Relaxed structures: C17H22B10

Hydrostatic pressure was applied to C17H22B10. The atoms and the lattice relaxed at each pressure.

C17H22B10 (P-1), relaxed in rVV10 (VASP) (doubtful):
{"group": "P-1", "cell": {"a": 6.69, "b": 11.613, "c": 12.448, "alpha": 107.35, "beta": 102.06, "gamma": 101.99}, "sites": [["B", "2i", 0.0554, 0.2988, 0.1406], ["B", "2i", 0.1496, 0.46, 0.1601], ["B", "2i", 0.1822, 0.3439, 0.041], ["B", "2i", 0.19, 0.4114, 0.2835], ["B", "2i", 0.2401, 0.2228, 0.0909], ["B", "2i", 0.2455, 0.2639, 0.2407], ["B", "2i", 0.3918, 0.4837, 0.1238], ["B", "2i", 0.418, 0.5507, 0.7766], ["B", "2i", 0.4569, 0.4041, 0.3217], ["B", "2i", 0.4883, 0.2881, 0.2028], ["C", "2i", 0.0146, 0.8678, 0.3922], ["C", "2i", 0.0389, 0.0692, 0.6845], ["C", "2i", 0.0867, 0.2885, 0.5173], ["C", "2i", 0.1223, 0.7438, 0.5492], ["C", "2i", 0.1512, 0.2268, 0.5969], ["C", "2i", 0.2296, 0.8986, 0.4627], ["C", "2i", 0.2509, 0.091, 0.7473], ["C", "2i", 0.2829, 0.8397, 0.5407], ["C", "2i", 0.3049, 0.0189, 0.8181], ["C", "2i", 0.3192, 0.8786, 0.1412], ["C", "2i", 0.3647, 0.8045, 0.2056], ["C", "2i", 0.3669, 0.2518, 0.6614], ["C", "2i", 0.3936, 0.5161, 0.2669], ["C", "2i", 0.4195, 0.1828, 0.7347], ["C", "2i", 0.4392, 0.3409, 0.0887], ["C", "2i", 0.4578, 0.6533, 0.3532], ["C", "2i", 0.4855, 0.9674, 0.1286], ["H", "2i", 0.0451, 0.5299, 0.1525], ["H", "2i", 0.0868, 0.0018, 0.3075], ["H", "2i", 0.1059, 0.3236, 0.9397], ["H", "2i", 0.1118, 0.451, 0.359], ["H", "2i", 0.1305, 0.7536, 0.8888], ["H", "2i", 0.1538, 0.87, 0.1003], ["H", "2i", 0.1645, 0.6962, 0.6102], ["H", "2i", 0.1756, 0.9499, 0.8256], ["H", "2i", 0.1968, 0.1871, 0.2834], ["H", "2i", 0.1976, 0.1193, 0.0216], ["H", "2i", 0.2041, 0.362, 0.5076], ["H", "2i", 0.2326, 0.7374, 0.2126], ["H", "2i", 0.2365, 0.4942, 0.753], ["H", "2i", 0.3128, 0.6835, 0.346], ["H", "2i", 0.3488, 0.9715, 0.4532], ["H", "2i", 0.3857, 0.7693, 0.7904], ["H", "2i", 0.4419, 0.5631, 0.5782], ["H", "2i", 0.4448, 0.0248, 0.0775], ["H", "2i", 0.4468, 0.8652, 0.5959], ["H", "2i", 0.4574, 0.5621, 0.0872], ["H", "2i", 0.4752, 0.6821, 0.9764], ["H", "2i", 0.498, 0.3487, 0.5576]]}

C17H22B10 (P-1), relaxed in optPBE-vdW (VASP):
{"group": "P-1", "cell": {"a": 6.833, "b": 11.758, "c": 12.786, "alpha": 107.39, "beta": 102.58, "gamma": 102.01}, "sites": [["B", "2i", 0.0628, 0.3009, 0.1416], ["B", "2i", 0.1564, 0.461, 0.1612], ["B", "2i", 0.187, 0.3459, 0.0448], ["B", "2i", 0.1972, 0.4131, 0.2819], ["B", "2i", 0.2439, 0.2257, 0.0935], ["B", "2i", 0.2508, 0.2668, 0.2402], ["B", "2i", 0.3945, 0.4851, 0.1265], ["B", "2i", 0.4174, 0.5489, 0.7754], ["B", "2i", 0.46, 0.4061, 0.3202], ["B", "2i", 0.4895, 0.291, 0.204], ["C", "2i", 0.0107, 0.8657, 0.3922], ["C", "2i", 0.0411, 0.0721, 0.6827], ["C", "2i", 0.0895, 0.2885, 0.5199], ["C", "2i", 0.1161, 0.7427, 0.5452], ["C", "2i", 0.153, 0.2275, 0.5977], ["C", "2i", 0.2224, 0.8955, 0.4615], ["C", "2i", 0.2497, 0.0934, 0.7446], ["C", "2i", 0.2746, 0.8369, 0.5371], ["C", "2i", 0.3013, 0.0226, 0.8145], ["C", "2i", 0.3289, 0.8772, 0.1441], ["C", "2i", 0.3652, 0.2522, 0.6615], ["C", "2i", 0.3723, 0.8046, 0.2078], ["C", "2i", 0.398, 0.5172, 0.2665], ["C", "2i", 0.4162, 0.1837, 0.7329], ["C", "2i", 0.44, 0.3434, 0.0926], ["C", "2i", 0.4617, 0.6535, 0.3515], ["C", "2i", 0.4934, 0.9639, 0.1319], ["H", "2i", 0.0535, 0.5299, 0.1536], ["H", "2i", 0.0831, 0.9977, 0.3099], ["H", "2i", 0.1118, 0.3255, 0.9456], ["H", "2i", 0.1201, 0.751, 0.8876], ["H", "2i", 0.1212, 0.4523, 0.3555], ["H", "2i", 0.1575, 0.6955, 0.6045], ["H", "2i", 0.1665, 0.8688, 0.1031], ["H", "2i", 0.1735, 0.955, 0.8217], ["H", "2i", 0.2017, 0.1231, 0.0256], ["H", "2i", 0.2032, 0.1908, 0.2817], ["H", "2i", 0.205, 0.3608, 0.5104], ["H", "2i", 0.239, 0.4929, 0.7524], ["H", "2i", 0.2416, 0.739, 0.2143], ["H", "2i", 0.3194, 0.6831, 0.3439], ["H", "2i", 0.3403, 0.9675, 0.4528], ["H", "2i", 0.3869, 0.7657, 0.7894], ["H", "2i", 0.4362, 0.8618, 0.5912], ["H", "2i", 0.4403, 0.5614, 0.5818], ["H", "2i", 0.4544, 0.0201, 0.0811], ["H", "2i", 0.4595, 0.5622, 0.0908], ["H", "2i", 0.4766, 0.6793, 0.9708], ["H", "2i", 0.4951, 0.3487, 0.5615]]}

C17H22B10 (P-1), at 0.5 GPa, relaxed in optPBE-vdW (VASP):
{"group": "P-1", "cell": {"a": 6.726, "b": 11.675, "c": 12.593, "alpha": 107.33, "beta": 102.28, "gamma": 101.86}, "sites": [["B", "2i", 0.0561, 0.2997, 0.1388], ["B", "2i", 0.151, 0.4605, 0.1588], ["B", "2i", 0.1854, 0.3455, 0.0413], ["B", "2i", 0.1892, 0.412, 0.2812], ["B", "2i", 0.2417, 0.2244, 0.0909], ["B", "2i", 0.245, 0.265, 0.2391], ["B", "2i", 0.3941, 0.4851, 0.1247], ["B", "2i", 0.4171, 0.5495, 0.7755], ["B", "2i", 0.4556, 0.4047, 0.3205], ["B", "2i", 0.4886, 0.2895, 0.2033], ["C", "2i", 0.0109, 0.867, 0.3922], ["C", "2i", 0.0418, 0.0702, 0.6837], ["C", "2i", 0.0888, 0.2894, 0.5196], ["C", "2i", 0.1192, 0.7428, 0.5466], ["C", "2i", 0.1539, 0.2276, 0.5979], ["C", "2i", 0.2249, 0.898, 0.4627], ["C", "2i", 0.2529, 0.092, 0.7463], ["C", "2i", 0.2787, 0.8388, 0.5391], ["C", "2i", 0.3059, 0.0203, 0.8167], ["C", "2i", 0.3199, 0.8793, 0.1432], ["C", "2i", 0.3646, 0.8053, 0.2066], ["C", "2i", 0.3687, 0.2523, 0.6621], ["C", "2i", 0.3938, 0.5167, 0.2661], ["C", "2i", 0.4209, 0.1833, 0.7344], ["C", "2i", 0.4415, 0.3427, 0.0906], ["C", "2i", 0.4567, 0.6531, 0.3518], ["C", "2i", 0.4858, 0.9666, 0.1302], ["H", "2i", 0.0466, 0.5298, 0.1507], ["H", "2i", 0.0835, 0.0007, 0.3092], ["H", "2i", 0.1102, 0.4513, 0.3552], ["H", "2i", 0.112, 0.3254, 0.9407], ["H", "2i", 0.1289, 0.7526, 0.8914], ["H", "2i", 0.1554, 0.8719, 0.103], ["H", "2i", 0.1614, 0.6946, 0.6062], ["H", "2i", 0.1771, 0.952, 0.8243], ["H", "2i", 0.1956, 0.1883, 0.2808], ["H", "2i", 0.1998, 0.1215, 0.0222], ["H", "2i", 0.2052, 0.363, 0.5106], ["H", "2i", 0.2328, 0.7392, 0.2137], ["H", "2i", 0.2365, 0.493, 0.7514], ["H", "2i", 0.3117, 0.6826, 0.344], ["H", "2i", 0.3431, 0.9713, 0.4543], ["H", "2i", 0.3859, 0.7676, 0.7894], ["H", "2i", 0.4419, 0.8642, 0.5942], ["H", "2i", 0.4451, 0.5631, 0.5803], ["H", "2i", 0.4453, 0.0235, 0.0792], ["H", "2i", 0.4612, 0.5634, 0.0895], ["H", "2i", 0.4719, 0.6799, 0.973], ["H", "2i", 0.4995, 0.3492, 0.5601]]}

C17H22B10 (P-1), at 0.5 GPa, relaxed in r2SCAN+D3(BJ) (our DFT code):
{"group": "P-1", "cell": {"a": 6.652, "b": 11.561, "c": 12.385, "alpha": 107.62, "beta": 102.05, "gamma": 101.68}, "sites": [["B", "2i", 0.0546, 0.3001, 0.1396], ["B", "2i", 0.152, 0.4611, 0.1597], ["B", "2i", 0.1848, 0.3442, 0.0404], ["B", "2i", 0.1891, 0.4128, 0.2832], ["B", "2i", 0.2394, 0.2226, 0.0905], ["B", "2i", 0.2425, 0.2642, 0.2405], ["B", "2i", 0.3954, 0.4835, 0.1244], ["B", "2i", 0.4171, 0.552, 0.7754], ["B", "2i", 0.4551, 0.4039, 0.3224], ["B", "2i", 0.4866, 0.2868, 0.2034], ["C", "2i", 0.012, 0.8673, 0.3922], ["C", "2i", 0.0422, 0.0698, 0.6841], ["C", "2i", 0.0862, 0.2896, 0.5188], ["C", "2i", 0.1221, 0.7432, 0.5478], ["C", "2i", 0.1521, 0.2275, 0.5973], ["C", "2i", 0.2266, 0.8988, 0.4631], ["C", "2i", 0.2542, 0.0922, 0.7468], ["C", "2i", 0.281, 0.8397, 0.5401], ["C", "2i", 0.3093, 0.0206, 0.8175], ["C", "2i", 0.3166, 0.8772, 0.1425], ["C", "2i", 0.3632, 0.8037, 0.2068], ["C", "2i", 0.3676, 0.2526, 0.6614], ["C", "2i", 0.3947, 0.516, 0.2672], ["C", "2i", 0.4213, 0.1837, 0.7341], ["C", "2i", 0.4403, 0.3398, 0.0896], ["C", "2i", 0.4585, 0.6531, 0.3536], ["C", "2i", 0.4815, 0.9651, 0.129], ["H", "2i", 0.0491, 0.5319, 0.152], ["H", "2i", 0.0823, 0.0015, 0.3086], ["H", "2i", 0.1109, 0.4539, 0.3586], ["H", "2i", 0.111, 0.3237, 0.9388], ["H", "2i", 0.1314, 0.7513, 0.8907], ["H", "2i", 0.1512, 0.8687, 0.1019], ["H", "2i", 0.1653, 0.6951, 0.6077], ["H", "2i", 0.181, 0.9517, 0.8251], ["H", "2i", 0.1917, 0.1878, 0.2828], ["H", "2i", 0.1968, 0.119, 0.0208], ["H", "2i", 0.2026, 0.3636, 0.5101], ["H", "2i", 0.2325, 0.7372, 0.2145], ["H", "2i", 0.2354, 0.4962, 0.7511], ["H", "2i", 0.3136, 0.6833, 0.3469], ["H", "2i", 0.3444, 0.9725, 0.4545], ["H", "2i", 0.3886, 0.7716, 0.7896], ["H", "2i", 0.4397, 0.0218, 0.0776], ["H", "2i", 0.4444, 0.8658, 0.5957], ["H", "2i", 0.4449, 0.563, 0.5773], ["H", "2i", 0.4641, 0.5618, 0.0888], ["H", "2i", 0.4733, 0.6841, 0.9751], ["H", "2i", 0.4962, 0.3484, 0.5573]]}

C17H22B10 (P-1), at 1 GPa, relaxed in optPBE-vdW (VASP):
{"group": "P-1", "cell": {"a": 6.643, "b": 11.603, "c": 12.402, "alpha": 107.44, "beta": 101.93, "gamma": 101.63}, "sites": [["B", "2i", 0.0502, 0.3004, 0.1382], ["B", "2i", 0.1474, 0.4616, 0.1581], ["B", "2i", 0.1822, 0.3453, 0.039], ["B", "2i", 0.1843, 0.4126, 0.2821], ["B", "2i", 0.2365, 0.2229, 0.0893], ["B", "2i", 0.2389, 0.264, 0.2395], ["B", "2i", 0.3932, 0.4844, 0.1231], ["B", "2i", 0.4182, 0.5519, 0.7763], ["B", "2i", 0.4523, 0.4033, 0.3216], ["B", "2i", 0.4851, 0.2868, 0.2026], ["C", "2i", 0.0133, 0.868, 0.3924], ["C", "2i", 0.0406, 0.0685, 0.6841], ["C", "2i", 0.0854, 0.2911, 0.5197], ["C", "2i", 0.124, 0.742, 0.5476], ["C", "2i", 0.1518, 0.228, 0.598], ["C", "2i", 0.2285, 0.9004, 0.4647], ["C", "2i", 0.2535, 0.0911, 0.7477], ["C", "2i", 0.2834, 0.8405, 0.5416], ["C", "2i", 0.3084, 0.019, 0.8188], ["C", "2i", 0.3147, 0.8801, 0.1423], ["C", "2i", 0.3612, 0.8053, 0.206], ["C", "2i", 0.3685, 0.2526, 0.6623], ["C", "2i", 0.3917, 0.5162, 0.2663], ["C", "2i", 0.4221, 0.183, 0.7351], ["C", "2i", 0.4395, 0.3405, 0.0883], ["C", "2i", 0.4559, 0.6532, 0.3531], ["C", "2i", 0.4811, 0.9679, 0.1285], ["H", "2i", 0.0431, 0.5323, 0.1502], ["H", "2i", 0.0849, 0.0038, 0.3094], ["H", "2i", 0.1045, 0.4532, 0.3575], ["H", "2i", 0.1094, 0.3254, 0.9372], ["H", "2i", 0.1366, 0.751, 0.8922], ["H", "2i", 0.1485, 0.8731, 0.1026], ["H", "2i", 0.1675, 0.6928, 0.6072], ["H", "2i", 0.1792, 0.9501, 0.8267], ["H", "2i", 0.188, 0.1871, 0.2818], ["H", "2i", 0.1933, 0.1193, 0.0197], ["H", "2i", 0.2016, 0.3666, 0.5119], ["H", "2i", 0.229, 0.7387, 0.2136], ["H", "2i", 0.2357, 0.4961, 0.7519], ["H", "2i", 0.31, 0.6838, 0.3465], ["H", "2i", 0.346, 0.9757, 0.4572], ["H", "2i", 0.3892, 0.7714, 0.7902], ["H", "2i", 0.4391, 0.0251, 0.0772], ["H", "2i", 0.4476, 0.8671, 0.598], ["H", "2i", 0.4478, 0.5646, 0.578], ["H", "2i", 0.4623, 0.5631, 0.0878], ["H", "2i", 0.4726, 0.6832, 0.9765], ["H", "2i", 0.4986, 0.3488, 0.5575]]}

C17H22B10 (P-1), at 1 GPa, relaxed in r2SCAN+D3(BJ) (our DFT code):
{"group": "P-1", "cell": {"a": 6.578, "b": 11.485, "c": 12.215, "alpha": 107.71, "beta": 101.82, "gamma": 101.47}, "sites": [["B", "2i", 0.0489, 0.3004, 0.1389], ["B", "2i", 0.1481, 0.462, 0.1592], ["B", "2i", 0.1814, 0.344, 0.0384], ["B", "2i", 0.1845, 0.4134, 0.2842], ["B", "2i", 0.2349, 0.2213, 0.0888], ["B", "2i", 0.2376, 0.2635, 0.2406], ["B", "2i", 0.3939, 0.4832, 0.123], ["B", "2i", 0.4182, 0.5535, 0.7763], ["B", "2i", 0.4523, 0.403, 0.323], ["B", "2i", 0.4838, 0.2848, 0.2025], ["C", "2i", 0.0141, 0.8684, 0.3922], ["C", "2i", 0.0412, 0.0681, 0.6847], ["C", "2i", 0.0835, 0.291, 0.519], ["C", "2i", 0.1263, 0.7425, 0.5488], ["C", "2i", 0.1505, 0.228, 0.5979], ["C", "2i", 0.2299, 0.9009, 0.4647], ["C", "2i", 0.2549, 0.0914, 0.7486], ["C", "2i", 0.2854, 0.8414, 0.5425], ["C", "2i", 0.3111, 0.8784, 0.1413], ["C", "2i", 0.3117, 0.0194, 0.82], ["C", "2i", 0.3594, 0.8041, 0.2059], ["C", "2i", 0.3679, 0.2529, 0.662], ["C", "2i", 0.3924, 0.5159, 0.2674], ["C", "2i", 0.4228, 0.1836, 0.7355], ["C", "2i", 0.4384, 0.3381, 0.0873], ["C", "2i", 0.4575, 0.6535, 0.3545], ["C", "2i", 0.4768, 0.9666, 0.127], ["H", "2i", 0.0451, 0.534, 0.1518], ["H", "2i", 0.0838, 0.0043, 0.3084], ["H", "2i", 0.1058, 0.4556, 0.3608], ["H", "2i", 0.1079, 0.3234, 0.9355], ["H", "2i", 0.1388, 0.7505, 0.8915], ["H", "2i", 0.1442, 0.8704, 0.1014], ["H", "2i", 0.1704, 0.6935, 0.6089], ["H", "2i", 0.183, 0.9499, 0.8279], ["H", "2i", 0.1857, 0.1868, 0.2834], ["H", "2i", 0.1908, 0.117, 0.0184], ["H", "2i", 0.1999, 0.3667, 0.5111], ["H", "2i", 0.2281, 0.7372, 0.214], ["H", "2i", 0.2348, 0.4981, 0.7518], ["H", "2i", 0.3115, 0.6844, 0.3486], ["H", "2i", 0.3472, 0.9764, 0.4569], ["H", "2i", 0.3909, 0.7746, 0.7907], ["H", "2i", 0.4337, 0.0239, 0.0754], ["H", "2i", 0.4466, 0.5639, 0.5757], ["H", "2i", 0.4497, 0.8684, 0.5995], ["H", "2i", 0.4639, 0.562, 0.0874], ["H", "2i", 0.4743, 0.6868, 0.9785], ["H", "2i", 0.496, 0.348, 0.5553]]}

C17H22B10 (P-1), at 1.5 GPa, relaxed in rVV10 (our DFT code) (doubtful):
{"group": "P-1", "cell": {"a": 6.511, "b": 11.468, "c": 12.106, "alpha": 107.47, "beta": 101.45, "gamma": 101.46}, "sites": [["B", "2i", 0.0427, 0.2989, 0.1363], ["B", "2i", 0.1416, 0.461, 0.1566], ["B", "2i", 0.1762, 0.4112, 0.2828], ["B", "2i", 0.1787, 0.3436, 0.0351], ["B", "2i", 0.2316, 0.2611, 0.2392], ["B", "2i", 0.2321, 0.2201, 0.0862], ["B", "2i", 0.3918, 0.483, 0.1207], ["B", "2i", 0.4192, 0.5545, 0.7773], ["B", "2i", 0.4471, 0.4006, 0.3223], ["B", "2i", 0.4821, 0.2833, 0.2012], ["C", "2i", 0.017, 0.8692, 0.393], ["C", "2i", 0.038, 0.0664, 0.6849], ["C", "2i", 0.0816, 0.2931, 0.5183], ["C", "2i", 0.1302, 0.7412, 0.5509], ["C", "2i", 0.1493, 0.2288, 0.5977], ["C", "2i", 0.2345, 0.9026, 0.4671], ["C", "2i", 0.2539, 0.0898, 0.7498], ["C", "2i", 0.2907, 0.8419, 0.5456], ["C", "2i", 0.3064, 0.8812, 0.1408], ["C", "2i", 0.3112, 0.0166, 0.8215], ["C", "2i", 0.3552, 0.8048, 0.2046], ["C", "2i", 0.3693, 0.2534, 0.6623], ["C", "2i", 0.3874, 0.5147, 0.2664], ["C", "2i", 0.4242, 0.1833, 0.7368], ["C", "2i", 0.439, 0.3375, 0.0847], ["C", "2i", 0.4528, 0.6525, 0.3547], ["C", "2i", 0.4742, 0.9701, 0.126], ["H", "2i", 0.0366, 0.5331, 0.1485], ["H", "2i", 0.0886, 0.0075, 0.309], ["H", "2i", 0.0939, 0.4526, 0.3597], ["H", "2i", 0.1062, 0.324, 0.9312], ["H", "2i", 0.1373, 0.8748, 0.1019], ["H", "2i", 0.1469, 0.7525, 0.8947], ["H", "2i", 0.1746, 0.6914, 0.6116], ["H", "2i", 0.1784, 0.1833, 0.2821], ["H", "2i", 0.1806, 0.9464, 0.8297], ["H", "2i", 0.1882, 0.1155, 0.0154], ["H", "2i", 0.1994, 0.3702, 0.511], ["H", "2i", 0.2218, 0.7371, 0.2129], ["H", "2i", 0.2336, 0.4987, 0.752], ["H", "2i", 0.3048, 0.6841, 0.349], ["H", "2i", 0.3521, 0.98, 0.4601], ["H", "2i", 0.3904, 0.7759, 0.7911], ["H", "2i", 0.4304, 0.0284, 0.0744], ["H", "2i", 0.4521, 0.5671, 0.5754], ["H", "2i", 0.4565, 0.8698, 0.604], ["H", "2i", 0.4627, 0.563, 0.0853], ["H", "2i", 0.4705, 0.6868, 0.9815], ["H", "2i", 0.4992, 0.6505, 0.446]]}

C17H22B10 (P-1), at 1.5 GPa, relaxed in optPBE-vdW (VASP):
{"group": "P-1", "cell": {"a": 6.582, "b": 11.54, "c": 12.281, "alpha": 107.58, "beta": 101.73, "gamma": 101.46}, "sites": [["B", "2i", 0.0464, 0.3, 0.1373], ["B", "2i", 0.1441, 0.4617, 0.1573], ["B", "2i", 0.1802, 0.4126, 0.2825], ["B", "2i", 0.1804, 0.3444, 0.0371], ["B", "2i", 0.2342, 0.2214, 0.0879], ["B", "2i", 0.2355, 0.263, 0.2395], ["B", "2i", 0.3923, 0.4839, 0.1221], ["B", "2i", 0.4185, 0.5528, 0.7766], ["B", "2i", 0.4499, 0.4026, 0.3221], ["B", "2i", 0.4838, 0.2853, 0.2021], ["C", "2i", 0.0144, 0.8688, 0.3928], ["C", "2i", 0.0399, 0.0674, 0.6843], ["C", "2i", 0.0838, 0.292, 0.5196], ["C", "2i", 0.1268, 0.7416, 0.5485], ["C", "2i", 0.1512, 0.228, 0.598], ["C", "2i", 0.2306, 0.902, 0.4661], ["C", "2i", 0.2542, 0.0905, 0.7487], ["C", "2i", 0.2864, 0.8415, 0.5433], ["C", "2i", 0.3099, 0.018, 0.8201], ["C", "2i", 0.3106, 0.8814, 0.1421], ["C", "2i", 0.3579, 0.8059, 0.2058], ["C", "2i", 0.3693, 0.2526, 0.6624], ["C", "2i", 0.3895, 0.516, 0.2663], ["C", "2i", 0.4235, 0.1827, 0.7357], ["C", "2i", 0.4392, 0.339, 0.0868], ["C", "2i", 0.4542, 0.6535, 0.3538], ["C", "2i", 0.4778, 0.969, 0.1274], ["H", "2i", 0.0394, 0.533, 0.1493], ["H", "2i", 0.0862, 0.0056, 0.3095], ["H", "2i", 0.0995, 0.454, 0.3585], ["H", "2i", 0.1084, 0.3244, 0.9343], ["H", "2i", 0.1415, 0.7514, 0.8934], ["H", "2i", 0.1433, 0.875, 0.1029], ["H", "2i", 0.1708, 0.6916, 0.6079], ["H", "2i", 0.1801, 0.9489, 0.8285], ["H", "2i", 0.1838, 0.1859, 0.2821], ["H", "2i", 0.1904, 0.1172, 0.0178], ["H", "2i", 0.2004, 0.3685, 0.5124], ["H", "2i", 0.2251, 0.7392, 0.2138], ["H", "2i", 0.2348, 0.4969, 0.7518], ["H", "2i", 0.3071, 0.6844, 0.3475], ["H", "2i", 0.3478, 0.9785, 0.4593], ["H", "2i", 0.3897, 0.7733, 0.7905], ["H", "2i", 0.435, 0.0264, 0.0758], ["H", "2i", 0.4497, 0.5651, 0.5768], ["H", "2i", 0.4514, 0.8686, 0.6006], ["H", "2i", 0.4623, 0.5631, 0.0869], ["H", "2i", 0.4717, 0.6853, 0.9785], ["H", "2i", 0.4998, 0.3484, 0.556]]}

C17H22B10 (P-1), at 1.5 GPa, relaxed in r2SCAN+D3(BJ) (our DFT code):
{"group": "P-1", "cell": {"a": 6.516, "b": 11.425, "c": 12.086, "alpha": 107.8, "beta": 101.6, "gamma": 101.3}, "sites": [["B", "2i", 0.045, 0.3, 0.1381], ["B", "2i", 0.1448, 0.4621, 0.1583], ["B", "2i", 0.1793, 0.3432, 0.0363], ["B", "2i", 0.1807, 0.4133, 0.2846], ["B", "2i", 0.2324, 0.2199, 0.0875], ["B", "2i", 0.2341, 0.2624, 0.2408], ["B", "2i", 0.393, 0.4825, 0.1217], ["B", "2i", 0.418, 0.5547, 0.7767], ["B", "2i", 0.4503, 0.4021, 0.3237], ["B", "2i", 0.4826, 0.2832, 0.202], ["C", "2i", 0.0155, 0.8692, 0.3925], ["C", "2i", 0.0403, 0.0673, 0.6853], ["C", "2i", 0.0814, 0.2917, 0.5187], ["C", "2i", 0.1295, 0.7425, 0.55], ["C", "2i", 0.1495, 0.2279, 0.5977], ["C", "2i", 0.2323, 0.9027, 0.4661], ["C", "2i", 0.2554, 0.0908, 0.7497], ["C", "2i", 0.2887, 0.8426, 0.5444], ["C", "2i", 0.3073, 0.8795, 0.1409], ["C", "2i", 0.3133, 0.0184, 0.8215], ["C", "2i", 0.3565, 0.8045, 0.2054], ["C", "2i", 0.3682, 0.2528, 0.6621], ["C", "2i", 0.3905, 0.5154, 0.2674], ["C", "2i", 0.424, 0.1833, 0.7361], ["C", "2i", 0.4381, 0.3366, 0.0857], ["C", "2i", 0.4561, 0.6536, 0.3554], ["C", "2i", 0.4735, 0.9676, 0.1257], ["H", "2i", 0.0412, 0.5347, 0.1507], ["H", "2i", 0.0851, 0.006, 0.3082], ["H", "2i", 0.101, 0.4563, 0.362], ["H", "2i", 0.1063, 0.3226, 0.9325], ["H", "2i", 0.1392, 0.8722, 0.1016], ["H", "2i", 0.1439, 0.7508, 0.8925], ["H", "2i", 0.1742, 0.6929, 0.6101], ["H", "2i", 0.1815, 0.1854, 0.284], ["H", "2i", 0.1841, 0.9486, 0.8299], ["H", "2i", 0.1876, 0.115, 0.0165], ["H", "2i", 0.1982, 0.3684, 0.5114], ["H", "2i", 0.2248, 0.7374, 0.2143], ["H", "2i", 0.2333, 0.4992, 0.7519], ["H", "2i", 0.309, 0.6851, 0.3497], ["H", "2i", 0.3491, 0.9794, 0.459], ["H", "2i", 0.3913, 0.7767, 0.7909], ["H", "2i", 0.4293, 0.025, 0.0737], ["H", "2i", 0.448, 0.5646, 0.5742], ["H", "2i", 0.4537, 0.8703, 0.6023], ["H", "2i", 0.464, 0.5619, 0.0861], ["H", "2i", 0.4735, 0.6888, 0.9808], ["H", "2i", 0.4966, 0.3477, 0.5536]]}
